Relaxed structures: Ni2GeO4

In Ni2GeO4, one Ni atom in 8 was replaced by Si or Se. All runs used one cell of 28 atoms, in which the atoms and the lattice relaxed.

Ni2GeO4 (started in Fd-3m), spin-polarized, relaxed in CAM-B3LYP:
{"group": "I4_1/amd", "origin": 2, "cell": {"a": 5.82, "c": 8.235}, "sites": [["Ge", "4a", 0, 0.25, 0.875], ["Ni", "8d", 0, 0, 0.5], ["O", "16h", 0, 0.0013, 0.7506]]}

Si substituting for Ni in Ni2GeO4 (Fd-3m), 1 in 8, spin-polarized, relaxed in HSE06:
{"group": "P2/m", "cell": {"a": 5.684, "b": 5.886, "c": 8.235, "beta": 91.68}, "sites": [["Ge", "2m", 0.2515, 0, 0.1282], ["Ge", "2n", 0.3029, 0.5, 0.3988], ["Ni", "1b", 0, 0.5, 0], ["Ni", "1e", 0.5, 0.5, 0], ["Ni", "1g", 0.5, 0, 0.5], ["Ni", "4o", 0.2336, 0.2527, 0.7523], ["O", "2m", 0.0101, 0, 0.2696], ["O", "2m", 0.4918, 0, 0.7498], ["O", "2n", 0.0356, 0.5, 0.2642], ["O", "2n", 0.4778, 0.5, 0.7633], ["O", "4o", 0.2205, 0.2104, 0.5073], ["O", "4o", 0.2415, 0.2433, 0.0023], ["Si", "1c", 0, 0, 0.5]]}

Si substituting for Ni in Ni2GeO4 (Fd-3m), 1 in 8, spin-polarized, relaxed in PBEsol:
{"group": "P2/m", "cell": {"a": 5.899, "b": 5.743, "c": 8.153, "beta": 92.08}, "sites": [["Ge", "2m", 0.2552, 0, 0.3682], ["Ge", "2n", 0.227, 0.5, 0.1275], ["Ni", "1d", 0.5, 0, 0], ["Ni", "1f", 0, 0.5, 0.5], ["Ni", "1h", 0.5, 0.5, 0.5], ["Ni", "4o", 0.2579, 0.2481, 0.7471], ["O", "2m", 0.0024, 0, 0.2241], ["O", "2m", 0.4976, 0, 0.7535], ["O", "2n", 0.0184, 0.5, 0.7477], ["O", "2n", 0.4938, 0.5, 0.2402], ["O", "4o", 0.2209, 0.2225, 0.0001], ["O", "4o", 0.2491, 0.2529, 0.4966], ["Si", "1a", 0, 0, 0]]}

Si substituting for Ni in Ni2GeO4 (Fd-3m), 1 in 8, spin-polarized, relaxed in r2SCAN:
{"group": "P2/m", "cell": {"a": 5.687, "b": 5.883, "c": 8.236, "beta": 91.62}, "sites": [["Ge", "2m", 0.2516, 0, 0.1281], ["Ge", "2n", 0.3021, 0.5, 0.3987], ["Ni", "1b", 0, 0.5, 0], ["Ni", "1e", 0.5, 0.5, 0], ["Ni", "1g", 0.5, 0, 0.5], ["Ni", "4o", 0.234, 0.2531, 0.7528], ["O", "2m", 0.009, 0, 0.2699], ["O", "2m", 0.4908, 0, 0.7495], ["O", "2n", 0.0336, 0.5, 0.2632], ["O", "2n", 0.4778, 0.5, 0.7641], ["O", "4o", 0.2208, 0.2103, 0.5078], ["O", "4o", 0.2419, 0.2447, 0.0021], ["Si", "1c", 0, 0, 0.5]]}

Si substituting for Ni in Ni2GeO4 (Fd-3m), 1 in 8, spin-polarized, relaxed in r2SCAN+rVV10:
{"group": "P2/m", "cell": {"a": 5.674, "b": 5.863, "c": 8.213, "beta": 91.64}, "sites": [["Ge", "2m", 0.2519, 0, 0.1282], ["Ge", "2n", 0.3034, 0.5, 0.3993], ["Ni", "1b", 0, 0.5, 0], ["Ni", "1e", 0.5, 0.5, 0], ["Ni", "1g", 0.5, 0, 0.5], ["Ni", "4o", 0.2336, 0.2534, 0.7528], ["O", "2m", 0.0093, 0, 0.27], ["O", "2m", 0.49, 0, 0.7492], ["O", "2n", 0.0339, 0.5, 0.2634], ["O", "2n", 0.478, 0.5, 0.7644], ["O", "4o", 0.2208, 0.2108, 0.5078], ["O", "4o", 0.2421, 0.245, 0.0019], ["Si", "1c", 0, 0, 0.5]]}

Si substituting for Ni in Ni2GeO4 (Fd-3m), 1 in 8, spin-polarized, relaxed in CAM-B3LYP:
{"group": "P2/m", "cell": {"a": 5.681, "b": 5.889, "c": 8.241, "beta": 91.76}, "sites": [["Ge", "2m", 0.2515, 0, 0.128], ["Ge", "2n", 0.3044, 0.5, 0.399], ["Ni", "1b", 0, 0.5, 0], ["Ni", "1e", 0.5, 0.5, 0], ["Ni", "1g", 0.5, 0, 0.5], ["Ni", "4o", 0.2331, 0.2523, 0.7525], ["O", "2m", 0.0108, 0, 0.2689], ["O", "2m", 0.4924, 0, 0.7502], ["O", "2n", 0.0369, 0.5, 0.2649], ["O", "2n", 0.4771, 0.5, 0.7631], ["O", "4o", 0.2204, 0.21, 0.5075], ["O", "4o", 0.2412, 0.2428, 0.0025], ["Si", "1c", 0, 0, 0.5]]}

Se substituting for Ni in Ni2GeO4 (Fd-3m), 1 in 8, spin-polarized, relaxed in HSE06:
{"group": "P2/m", "cell": {"a": 5.788, "b": 5.786, "c": 8.775, "beta": 93.16}, "sites": [["Ge", "2m", 0.2596, 0, 0.1093], ["Ge", "2n", 0.2608, 0.5, 0.3573], ["Ni", "1b", 0, 0.5, 0], ["Ni", "1e", 0.5, 0.5, 0], ["Ni", "1g", 0.5, 0, 0.5], ["Ni", "4o", 0.2392, 0.2425, 0.7632], ["O", "2m", 0.002, 0, 0.1973], ["O", "2m", 0.495, 0, 0.7542], ["O", "2n", 0.0021, 0.5, 0.2398], ["O", "2n", 0.4893, 0.5, 0.7502], ["O", "4o", 0.2529, 0.2539, 0.4811], ["O", "4o", 0.2606, 0.2563, 0.9969], ["Se", "1c", 0, 0, 0.5]]}

Se substituting for Ni in Ni2GeO4 (Fd-3m), 1 in 8, spin-polarized, relaxed in PBEsol:
{"group": "P2/m", "cell": {"a": 5.791, "b": 5.799, "c": 8.602, "beta": 93.23}, "sites": [["Ge", "2m", 0.2603, 0, 0.1087], ["Ge", "2n", 0.2625, 0.5, 0.3583], ["Ni", "1b", 0, 0.5, 0], ["Ni", "1e", 0.5, 0.5, 0], ["Ni", "1g", 0.5, 0, 0.5], ["Ni", "4o", 0.2391, 0.2434, 0.7588], ["O", "2m", 0.0003, 0, 0.7992], ["O", "2m", 0.4912, 0, 0.7503], ["O", "2n", 0.002, 0.5, 0.7607], ["O", "2n", 0.4847, 0.5, 0.7529], ["O", "4o", 0.2551, 0.2529, 0.4884], ["O", "4o", 0.2598, 0.2611, 0.9946], ["Se", "1c", 0, 0, 0.5]]}

Se substituting for Ni in Ni2GeO4 (Fd-3m), 1 in 8, spin-polarized, relaxed in r2SCAN:
{"group": "P2/m", "cell": {"a": 5.799, "b": 5.799, "c": 8.691, "beta": 93.14}, "sites": [["Ge", "2m", 0.2594, 0, 0.1086], ["Ge", "2n", 0.2616, 0.5, 0.3581], ["Ni", "1b", 0, 0.5, 0], ["Ni", "1e", 0.5, 0.5, 0], ["Ni", "1g", 0.5, 0, 0.5], ["Ni", "4o", 0.2394, 0.2429, 0.7609], ["O", "2m", 0.0001, 0, 0.8041], ["O", "2m", 0.495, 0, 0.7526], ["O", "2n", 0.0014, 0.5, 0.2403], ["O", "2n", 0.4882, 0.5, 0.751], ["O", "4o", 0.2553, 0.255, 0.4852], ["O", "4o", 0.2609, 0.2581, 0.9961], ["Se", "1c", 0, 0, 0.5]]}

Se substituting for Ni in Ni2GeO4 (Fd-3m), 1 in 8, spin-polarized, relaxed in r2SCAN+rVV10:
{"group": "P2/m", "cell": {"a": 5.791, "b": 5.792, "c": 8.621, "beta": 93.09}, "sites": [["Ge", "2m", 0.2588, 0, 0.1082], ["Ge", "2n", 0.2614, 0.5, 0.3591], ["Ni", "1b", 0, 0.5, 0], ["Ni", "1e", 0.5, 0.5, 0], ["Ni", "1g", 0.5, 0, 0.5], ["Ni", "4o", 0.2401, 0.2433, 0.7593], ["O", "2m", 0.0018, 0, 0.8048], ["O", "2m", 0.4961, 0, 0.7514], ["O", "2n", 0.001, 0.5, 0.2412], ["O", "2n", 0.4884, 0.5, 0.7506], ["O", "4o", 0.2553, 0.2553, 0.4877], ["O", "4o", 0.261, 0.2588, 0.9959], ["Se", "1c", 0, 0, 0.5]]}

Se substituting for Ni in Ni2GeO4 (Fd-3m), 1 in 8, spin-polarized, relaxed in CAM-B3LYP:
{"group": "P2/m", "cell": {"a": 5.781, "b": 5.777, "c": 8.846, "beta": 92.97}, "sites": [["Ge", "2m", 0.2591, 0, 0.1099], ["Ge", "2n", 0.2608, 0.5, 0.3566], ["Ni", "1b", 0, 0.5, 0], ["Ni", "1e", 0.5, 0.5, 0], ["Ni", "1g", 0.5, 0, 0.5], ["Ni", "4o", 0.2398, 0.2429, 0.7661], ["O", "2m", 0.0011, 0, 0.1967], ["O", "2m", 0.495, 0, 0.7563], ["O", "2n", 0.003, 0.5, 0.2394], ["O", "2n", 0.4898, 0.5, 0.751], ["O", "4o", 0.2536, 0.2537, 0.4781], ["O", "4o", 0.2604, 0.2555, 0.9978], ["Se", "1c", 0, 0, 0.5]]}
